Li4V4Os4SnPb3 (P-43m)

This crystal was modelled from LiNbOsSn (F-43m) by replacing Nb by V, then replacing 75% of the Sn by Pb in an ordered pattern.

HSE06: hybrid DFT (VASP), gave the structure
r2SCAN: meta-GGA DFT (VASP), relaxed for itself
PET-MAD-S 1.6+D3(BJ): machine-learned potential, relaxed for itself
M08-SO: hybrid DFT (VASP), at the HSE06 geometry

Computing times, on virtual CPUs of a shared Intel Xeon server
Method | k-points | One run
HSE06 (VASP) | 3×3×3 | not given
r2SCAN (VASP) | 4×4×4 | not given
M08-SO (VASP) | 2×2×2 | not given
PET-MAD-S 1.6+D3(BJ) | n/a | under 1 s on 1 CPU
PBEsol+DMFT (w2dynamics) | 6×6×6 | 11 min on 8 CPUs
One run is the wall time to compute the 16-atom cell from scratch, at fixed geometry with those k-points, plus any analysis of its bands, orbitals and charges, which differs between methods. Semilocal runs correct the energies, forces and stresses of HSE06 (VASP) for a coarse k-mesh, and a single run's time leaves them out. DMFT's k-points and times are for primitive cells, which can have fewer atoms, and one run covers its bands and all the iterations of its loop.

Spin-orbit coupling is left out of the properties listed below, though the crystal holds Os and Pb. M08-SO is a global hybrid meta-GGA of the Minnesota family, with many parameters that were fitted to molecules. M08-SO typically makes a semiconductor's gap 1.7 eV too wide. The HSE06 k-mesh is coarse, which can put its gap about 0.05 eV off.

data_Li4V4Os4SnPb3
_symmetry_space_group_name_H-M 'P-43m'
_symmetry_Int_Tables_number 215
_cell_length_a 6.231
_cell_length_b 6.231
_cell_length_c 6.231
_cell_angle_alpha 90
_cell_angle_beta 90
_cell_angle_gamma 90
loop_
_atom_site_label
_atom_site_fract_x
_atom_site_fract_y
_atom_site_fract_z
Li1 0.2479 0.2479 0.2479
V1 0 0 0.5
V2 0.5 0.5 0.5
Pb1 0 0.5 0.5
Sn1 0 0 0
Os1 0.2469 0.2469 0.7531

At 0 K, SOGGA in the program VASP finds no imaginary vibration at the zone centre.

Property | Method and value
Band gap (eV) | HSE06 gives 0.70, r2SCAN gives 0.36, M08-SO gives 3.08
Formation energy (eV/atom) | HSE06 gives −0.057, r2SCAN gives −0.005, PET-MAD-S 1.6+D3(BJ) gives 0.101
Volume per atom (Å³) | HSE06 gives 15.12, r2SCAN gives 15.33, PET-MAD-S 1.6+D3(BJ) gives 15.15
Bulk modulus (GPa) | PET-MAD-S 1.6+D3(BJ) gives 163
Harmonic-mean hole mass (m_e) | r2SCAN gives 0.55
Shear modulus (GPa) | PET-MAD-S 1.6+D3(BJ) gives 12

In HSE06 the gap is indirect. SOGGA in the program VASP disagrees on the shear modulus, giving 39 GPa. Dynamical mean-field theory (PBEsol+DMFT in w2dynamics; U = 4.9 eV and J = 0.64 eV on V d) describes the paramagnet at 600 K. Such results depend on U and J. The paramagnet is a semimetal, or has a gap too narrow to survive at this temperature. It has no large unscreened d moment.